Relaxed structures: Sb2Te3

In Sb2Te3, every Te atom was replaced by S or Se. Each began in the structure of Sb2Te3, and the atoms and the lattice relaxed within its symmetry.

Sb2S3 (R-3m), relaxed in PBE+D3(BJ) (GPAW):
{"group": "R-3m", "cell": {"a": 3.877, "c": 27.102}, "sites": [["S", "3a", 0, 0, 0], ["S", "6c", 0, 0, 0.214], ["Sb", "6c", 0, 0, 0.3995]]}

Sb2Se3 (R-3m), relaxed in PBE+D3(BJ) (GPAW):
{"group": "R-3m", "cell": {"a": 4.02, "c": 28.017}, "sites": [["Sb", "6c", 0, 0, 0.3997], ["Se", "3a", 0, 0, 0], ["Se", "6c", 0, 0, 0.2112]]}
